Crystal record: Sr2Ca2Bi2O (Imm2)

This crystal was derived from Sr2Ca2Sb2O (Imm2; itself made from Sr4Bi2O by substitution) by replacing Sb by Bi.

How was it computed?
Structure relaxed by PBEsol in our DFT code. Also run on that structure: the hybrid HSE06@PBE (GPAW). Relaxed separately: the machine-learned potential SevenNet-0 and r2SCAN (our DFT code).

Computing times, on virtual CPUs of a shared Intel Xeon (Granite Rapids) server
Method | k-points | One run
PBEsol (our DFT code) | 5×5×5 | 25 s on 1 CPU
r2SCAN (our DFT code) | 5×5×5 | 41 s on 1 CPU
HSE06@PBE (GPAW) | 3×3×3 | not given
SevenNet-0 | n/a | under 1 s on 1 CPU
One run is the wall time to compute the 7-atom cell from scratch, at fixed geometry with those k-points, plus any analysis of its bands, orbitals and charges, which differs between methods.

Spin-orbit coupling is left out of the properties listed below, though the crystal holds Bi.

Where are the atoms?
Orthorhombic, Imm2 (No. 44), with a = 4.782 Å, b = 4.874 Å, c = 17.159 Å
O 2a (0, 0, 0.9827)
Ca 2a (0, 0, 0.8449), 2b (0, 1/2, 0.4970)
Sr 2a (0, 0, 0.1772), 2b (0, 1/2, 0.0018)
Bi 2a (0, 0, 0.3648), 2a (0, 0, 0.6420)

What is known of its stability?
At 0 K, PBEsol finds no imaginary vibration at the zone centre.

What does the calculation predict?
Property | PBEsol | HSE06@PBE | SevenNet-0 | r2SCAN
Band gap (eV) | 0.72 | 1.49 | n/a | 1.18
Formation energy (eV/atom) | −1.539 | n/a | −1.503 | −1.706
Volume per atom (Å³) | 28.57 | n/a | 30.16 | 29.44
Bulk modulus (GPa) | 39 | n/a | 28 | 39
Harmonic-mean electron mass (m_e) | 0.198 | n/a | n/a | n/a
Harmonic-mean hole mass (m_e) | 0.18 | n/a | n/a | n/a
Shear modulus (GPa) | 26 | n/a | 13 | 27
Highest TO phonon at Γ (cm⁻¹) | 325 | n/a | 273 | 331

In PBEsol the gap is indirect.